Crystal record: MnTiI6 (R3)

The starting structure is that of CrBr3 (R-3), with Br replaced by I and Cr replaced by equal parts of Mn and Ti in one ordered arrangement.

How was it computed?
VASP relaxed the cell in rev-vdW-DF2, with PBE PAW potentials (Ti_sv, Mn_pv, I), a 500 eV cutoff, Gaussian smearing of 0.02 eV.

Computing times, on virtual CPUs of a shared server
Method | k-points | One run
rev-vdW-DF2 (VASP) | 4×4×4 | 3 min on 6 CPUs
One run is the wall time to compute the 8-atom cell from scratch, at fixed geometry with those k-points, plus any analysis of its bands, orbitals and charges, which differs between methods.

Spin-orbit coupling is left out of the properties listed below, though the crystal holds I. The formation energy's elemental references include the I2 molecule and antiferromagnetic fcc Mn. The spins were started parallel, and another order may lie lower.

What does the calculation predict?
Method | Band gap (eV) | Formation energy (eV/atom) | Spin moment per atom (μB) | Volume per atom (Å³)
rev-vdW-DF2 | 0.26 | −0.934 | 0.62 | 34.77

The rev-vdW-DF2 gap is so narrow that the bands may be crossed or inverted.

Where are the atoms?
The crystal is trigonal (R3). Its primitive cell in JSON:
{"lattice_angstrom": [[3.4994, 2.0204, 6.5578], [-3.4994, 2.0204, 6.5578], [0.0, -4.0408, 6.5578]], "species": ["Ti", "Mn", "I", "I", "I", "I", "I", "I"], "fractional": [[0.8337, 0.8337, 0.8337], [0.166, 0.166, 0.166], [0.5892, 0.9241, 0.2317], [0.9241, 0.2317, 0.5892], [0.2317, 0.5892, 0.9241], [0.0694, 0.7577, 0.4282], [0.7577, 0.4282, 0.0694], [0.4282, 0.0694, 0.7577]]}

Ti has 6 I at 2.76 Å; Mn has 6 I at 2.84 Å.